Relaxed structures: Sc3InN4

In Sc3InN4, a fraction x of the Sc atoms was replaced by Al. Every composition used one cell of 8 atoms with 3 of these sites, and the atoms and the lattice relaxed.

Sc3InN4 (C2/m), relaxed in PBEsol (SIESTA):
{"group": "C2/m", "cell": {"a": 10.584, "b": 3.212, "c": 5.541, "beta": 99.78}, "sites": [["In", "2c", 0, 0, 0.5], ["N", "4i", 0.1269, 0, 0.8869], ["N", "4i", 0.1319, 0.5, 0.3684], ["Sc", "2b", 0, 0.5, 0], ["Sc", "4i", 0.2498, 0, 0.2489]]}

Sc2AlInN4 (Cm), relaxed in PBEsol (SIESTA):
{"group": "Cm", "cell": {"a": 10.426, "b": 3.142, "c": 5.413, "beta": 99.5}, "sites": [["Al", "2a", 0.2501, 0.5, 0.7533], ["In", "2a", 0.4997, 0.5, 0.4995], ["N", "2a", 0.133, 0, 0.8756], ["N", "2a", 0.1337, 0.5, 0.3816], ["N", "2a", 0.3609, 0, 0.6399], ["N", "2a", 0.3719, 0.5, 0.1059], ["Sc", "2a", 0.2509, 0, 0.2518], ["Sc", "2a", 0.4999, 0, 0.9924]]}

ScAl2InN4 (Cm), relaxed in PBE (VASP):
{"group": "Cm", "cell": {"a": 10.185, "b": 3.084, "c": 5.431, "beta": 99.96}, "sites": [["Al", "2a", 0.0033, 0.5, 0.0034], ["Al", "2a", 0.2448, 0, 0.2313], ["In", "2a", 0.4996, 0.5, 0.4977], ["N", "2a", 0.1189, 0, 0.9], ["N", "2a", 0.1355, 0.5, 0.3432], ["N", "2a", 0.372, 0.5, 0.1249], ["N", "2a", 0.3748, 0, 0.647], ["Sc", "2a", 0.2512, 0.5, 0.7525]]}

Al3InN4 (C2/m), relaxed in PBE (VASP):
{"group": "C2/m", "cell": {"a": 9.959, "b": 2.988, "c": 5.267, "beta": 99.77}, "sites": [["Al", "2b", 0, 0.5, 0], ["Al", "4i", 0.2474, 0, 0.2406], ["In", "2c", 0, 0, 0.5], ["N", "4i", 0.1281, 0, 0.8903], ["N", "4i", 0.1377, 0.5, 0.355]]}

Al3InN4 (C2/m), relaxed in PBEsol (SIESTA):
{"group": "C2/m", "cell": {"a": 9.938, "b": 2.984, "c": 5.229, "beta": 99.96}, "sites": [["Al", "2b", 0, 0.5, 0], ["Al", "4i", 0.2491, 0, 0.2434], ["In", "2c", 0, 0, 0.5], ["N", "4i", 0.128, 0, 0.8911], ["N", "4i", 0.1381, 0.5, 0.3583]]}
